NaLi2BrI2 (I4/mmm)

This crystal was built from Na3BrI2 (I4/mmm) by replacing 66.7% of the Na by Li in an ordered pattern.

We optimised the atoms and lattice with plane-wave r2SCAN in our DFT code, keeping the symmetry. For comparison we relaxed it with the hybrid HSE06 (our DFT code) and PBEsol (our DFT code).

Computing times, on virtual CPUs of a shared AMD EPYC server
Method | k-points | One run
r2SCAN (our DFT code) | 6×6×6 | 23 s on 1 CPU
PBEsol (our DFT code) | 6×6×6 | 18 s on 1 CPU
MS2 (GPAW) | 6×6×6 | not given
r2SCANh (our DFT code) | 4×4×4 | 28 s on 2 CPUs
HSE06 (our DFT code) | 4×4×4 | 58 s on 1 CPU
One run is the wall time to compute the 6-atom cell from scratch, at fixed geometry with those k-points, plus any analysis of its bands, orbitals and charges, which differs between methods. Semilocal runs correct the energies, forces and stresses of r2SCANh (our DFT code) and HSE06 (our DFT code) for a coarse k-mesh, and a single run's time leaves them out.

Spin-orbit coupling is left out of the properties listed below, though the crystal holds I. The formation energy's elemental references include the Br2 molecule and the I2 molecule. The HSE06 k-mesh is coarse, which can put its gap about 0.05 eV off.

data_NaLi2BrI2
_symmetry_space_group_name_H-M 'I4/mmm'
_symmetry_Int_Tables_number 139
_cell_length_a 4.22
_cell_length_b 4.22
_cell_length_c 18.274
_cell_angle_alpha 90
_cell_angle_beta 90
_cell_angle_gamma 90
loop_
_atom_site_label
_atom_site_fract_x
_atom_site_fract_y
_atom_site_fract_z
Na1 0 0 0
Li1 0 0 0.3449
Br1 0 0 0.5
I1 0 0 0.1685

Band gap (eV): r2SCAN gives 4.79, HSE06 gives 5.02, PBEsol gives 3.95
Formation energy (eV/atom): r2SCAN gives −1.615, HSE06 gives −1.501, PBEsol gives −1.468
Volume per atom (Å³): r2SCAN gives 27.11, HSE06 gives 27.01, PBEsol gives 25.94
Mean static permittivity: PBEsol gives 15.7
Bulk modulus (GPa): HSE06 gives 20, PBEsol gives 22
Harmonic-mean electron mass (m_e): r2SCAN gives 0.321, HSE06 gives 0.307, PBEsol gives 0.300

In r2SCAN the gap is indirect; the valence edge is mainly I p.

At 0 K, r2SCAN finds no imaginary vibration at the zone centre, though HSE06 finds it unstable, with imaginary vibration at the zone centre (down to 40i cm⁻¹).